LiLaCr2O6 (Pmc21)

The starting structure is that of LiNdTi2O6 (Pmc21), with Ti replaced by Cr, and Nd replaced by La.

Method
VASP relaxed the atoms and the lattice in PBE+U, with PBE PAW potentials (Li_sv, O, Cr_pv, La), a 520 eV cutoff, Gaussian smearing of 0.05 eV, U = 3.7 eV on Cr d and 3×4×4 k-points along the computed cell's own vectors. r2SCAN was run once at that geometry, with no U, from the same starting spins. Its potential for Cr has the 3p shell in the core. The spins are collinear and spin–orbit coupling is left out, so no moment has an orbital part. An atom's moment is the part within a sphere round it, so the atoms' moments needn't add up to the cell's. In a test, such moments on V to Ni lay typically 0.2 to 0.4 μB from measured ordered moments. In a test, a search of spin orders like the one below ended with antiparallel spins for three in four known antiferromagnets, and with parallel ones for seven in eight ferromagnets.

Computing times, on virtual CPUs of a shared Intel Xeon server
Method | k-points | Work | Runs | Total CPU time
PBE+U (VASP) | 3×4×4 | 1 cell of 20 atoms, relaxed | 8 | 2.4 h
r2SCAN (VASP) | 3×4×4 | 1 cell of 20 atoms, fixed geometry | 1 | 37 min
A total includes any relaxation, mostly from another method's geometry, and further runs for band edges, spin states, other properties or references, whose cells and meshes can differ.

The PBE+U formation energy is against the pure elements, each relaxed by the same method but with no U on Cr. It includes the fitted corrections of Wang et al. (2021) that the Materials Project uses: −0.687 eV for each O and −1.999 eV for each Cr. In a test on known compounds, such values lay typically 0.05 eV per atom from measured enthalpies, and over 0.18 in one case of ten. It doesn't show whether the crystal is stable against other compounds.

Structure
The crystal is orthorhombic, Pmc21 (No. 26), with a = 7.589 Å, b = 5.326 Å, c = 5.470 Å. These and the sites are of the conventional cell, and the computed one has 20 atoms.

Element | Site | Position | Spin moment in PBE+U (μB) | Spin moment in r2SCAN (μB)
Li | 2b | 1/2, 0.7353, 0.1613 | 0.00 | 0.00
O | 4c | 0.2965, 0.0415, 0.5483 | −0.11 | −0.10
O | 4c | 0.2086, 0.5222, 0.4661 | −0.04 | −0.02
O | 2a | 0, 0.1842, 0.2511 | −0.04 | −0.02
O | 2b | 1/2, 0.3578, 0.2281 | −0.14 | −0.16
Cr | 4c | 0.2694, 0.2472, 0.2380 | 2.23 | 2.18
La | 2a | 0, 0.7397, 0.2147 | 0.00 | 0.01

Results
Property | Method and value
Net spin moment of the 20-atom cell | PBE+U gives 8.00 μB, r2SCAN gives 8.00 μB
Formation energy | PBE+U gives −2.523 eV/atom
Volume | PBE+U gives 11.05 Å³ per atom

In PBE+U the state given has parallel spins, and a gap at the computed k-points. Its spins started with sizes of 4 μB on Cr. The crystal was first relaxed from a start with parallel spins, and two other patterns of signs were then tried at that geometry. The first state is the one given. The nearest other had antiparallel spins that cancel, and lay 35 meV per atom of Cr above it. An order that wasn't tried may lie lower. The relaxation kept the symmetry of the atoms and their starting spins. Any distortions of under 0.02 Å were then averaged out.